Relaxed structures: GaAl3N2As2

Biaxial strain was applied to GaAl3N2As2 in the (010) plane. Positive strain is tensile. Indices refer to the conventional cell of the ordered crystal (Cm). The atoms and the rest of the lattice relaxed, so that the only stress is the imposed one.

GaAl3N2As2 (Cm), relaxed in r2SCAN (VASP):
{"group": "Cm", "cell": {"a": 12.946, "b": 3.555, "c": 6.136, "beta": 117.25}, "sites": [["Al", "2a", 0.2229, 0, 0.8328], ["Al", "2a", 0.282, 0.5, 0.4968], ["Al", "2a", 0.4973, 0, 0.8032], ["As", "2a", 0.0761, 0.5, 0.2538], ["As", "2a", 0.293, 0.5, 0.1135], ["Ga", "2a", 0.4945, 0.5, 0.3604], ["N", "2a", 0.0483, 0, 0.7209], ["N", "2a", 0.326, 0, 0.6586]]}

GaAl3N2As2 (Cm), relaxed in PBEsol (VASP):
{"group": "Cm", "cell": {"a": 12.922, "b": 3.558, "c": 6.121, "beta": 117.36}, "sites": [["Al", "2a", 0.2208, 0, 0.8227], ["Al", "2a", 0.2859, 0.5, 0.5037], ["Al", "2a", 0.4995, 0, 0.8058], ["As", "2a", 0.0777, 0.5, 0.2597], ["As", "2a", 0.2893, 0.5, 0.1085], ["Ga", "2a", 0.4918, 0.5, 0.359], ["N", "2a", 0.0467, 0, 0.7203], ["N", "2a", 0.3283, 0, 0.6604]]}

GaAl3N2As2 (Cm), -0.5% biaxial strain in the (010) plane, relaxed in r2SCAN (VASP):
{"group": "Cm", "cell": {"a": 12.882, "b": 3.566, "c": 6.106, "beta": 117.25}, "sites": [["Al", "2a", 0.2226, 0, 0.8312], ["Al", "2a", 0.2831, 0.5, 0.4982], ["Al", "2a", 0.4976, 0, 0.8041], ["As", "2a", 0.0764, 0.5, 0.2556], ["As", "2a", 0.2922, 0.5, 0.1113], ["Ga", "2a", 0.4942, 0.5, 0.3599], ["N", "2a", 0.0478, 0, 0.7214], ["N", "2a", 0.3262, 0, 0.6583]]}

GaAl3N2As2 (Cm), -0.5% biaxial strain in the (010) plane, relaxed in PBEsol (VASP):
{"group": "Cm", "cell": {"a": 12.858, "b": 3.573, "c": 6.09, "beta": 117.36}, "sites": [["Al", "2a", 0.0001, 0.5, 0.8072], ["Al", "2a", 0.2204, 0, 0.8207], ["Al", "2a", 0.2874, 0.5, 0.5053], ["As", "2a", 0.0781, 0.5, 0.2623], ["As", "2a", 0.2882, 0.5, 0.1056], ["Ga", "2a", 0.4913, 0.5, 0.3582], ["N", "2a", 0.0459, 0, 0.7209], ["N", "2a", 0.3286, 0, 0.6599]]}

GaAl3N2As2 (Cm), -1% biaxial strain in the (010) plane, relaxed in r2SCAN (VASP):
{"group": "Cm", "cell": {"a": 12.817, "b": 3.578, "c": 6.075, "beta": 117.25}, "sites": [["Al", "2a", 0.2222, 0, 0.8295], ["Al", "2a", 0.2843, 0.5, 0.4997], ["Al", "2a", 0.498, 0, 0.805], ["As", "2a", 0.0767, 0.5, 0.2575], ["As", "2a", 0.2914, 0.5, 0.109], ["Ga", "2a", 0.4939, 0.5, 0.3594], ["N", "2a", 0.0472, 0, 0.722], ["N", "2a", 0.3264, 0, 0.6579]]}

GaAl3N2As2 (Cm), -1% biaxial strain in the (010) plane, relaxed in PBEsol (VASP):
{"group": "Cm", "cell": {"a": 12.793, "b": 3.587, "c": 6.06, "beta": 117.36}, "sites": [["Al", "2a", 0.0006, 0.5, 0.8085], ["Al", "2a", 0.2199, 0, 0.8186], ["Al", "2a", 0.2891, 0.5, 0.5072], ["As", "2a", 0.0785, 0.5, 0.2648], ["As", "2a", 0.2872, 0.5, 0.1028], ["Ga", "2a", 0.4909, 0.5, 0.3573], ["N", "2a", 0.045, 0, 0.7213], ["N", "2a", 0.3288, 0, 0.6594]]}

GaAl3N2As2 (Cm), -1.5% biaxial strain in the (010) plane, relaxed in r2SCAN (VASP):
{"group": "Cm", "cell": {"a": 12.752, "b": 3.59, "c": 6.044, "beta": 117.25}, "sites": [["Al", "2a", 0.2217, 0, 0.8276], ["Al", "2a", 0.2856, 0.5, 0.5013], ["Al", "2a", 0.4984, 0, 0.806], ["As", "2a", 0.077, 0.5, 0.2597], ["As", "2a", 0.2905, 0.5, 0.1065], ["Ga", "2a", 0.4935, 0.5, 0.3589], ["N", "2a", 0.0465, 0, 0.7226], ["N", "2a", 0.3267, 0, 0.6574]]}

GaAl3N2As2 (Cm), -1.5% biaxial strain in the (010) plane, relaxed in PBEsol (VASP):
{"group": "Cm", "cell": {"a": 12.729, "b": 3.6, "c": 6.029, "beta": 117.36}, "sites": [["Al", "2a", 0.0011, 0.5, 0.81], ["Al", "2a", 0.2191, 0, 0.8158], ["Al", "2a", 0.2911, 0.5, 0.5095], ["As", "2a", 0.0793, 0.5, 0.268], ["As", "2a", 0.286, 0.5, 0.0997], ["Ga", "2a", 0.4903, 0.5, 0.3563], ["N", "2a", 0.0439, 0, 0.7217], ["N", "2a", 0.3291, 0, 0.6589]]}

GaAl3N2As2 (Cm), -1.5% biaxial strain in the (010) plane, other dimensions held, relaxed in r2SCAN (VASP):
{"group": "Cm", "cell": {"a": 12.752, "b": 3.555, "c": 6.044, "beta": 117.25}, "sites": [["Al", "2a", 0.2215, 0, 0.8265], ["Al", "2a", 0.2854, 0.5, 0.5009], ["Al", "2a", 0.4987, 0, 0.8065], ["As", "2a", 0.0773, 0.5, 0.2591], ["As", "2a", 0.2905, 0.5, 0.1075], ["Ga", "2a", 0.493, 0.5, 0.3589], ["N", "2a", 0.0467, 0, 0.7224], ["N", "2a", 0.327, 0, 0.6583]]}

GaAl3N2As2 (Cm), -1.5% biaxial strain in the (010) plane, other dimensions held, relaxed in PBEsol (VASP):
{"group": "Cm", "cell": {"a": 12.729, "b": 3.558, "c": 6.029, "beta": 117.36}, "sites": [["Al", "2a", 0.0014, 0.5, 0.8109], ["Al", "2a", 0.2188, 0, 0.8142], ["Al", "2a", 0.2909, 0.5, 0.5086], ["As", "2a", 0.0796, 0.5, 0.2675], ["As", "2a", 0.2859, 0.5, 0.1008], ["Ga", "2a", 0.4896, 0.5, 0.3563], ["N", "2a", 0.0442, 0, 0.7216], ["N", "2a", 0.3296, 0, 0.6601]]}
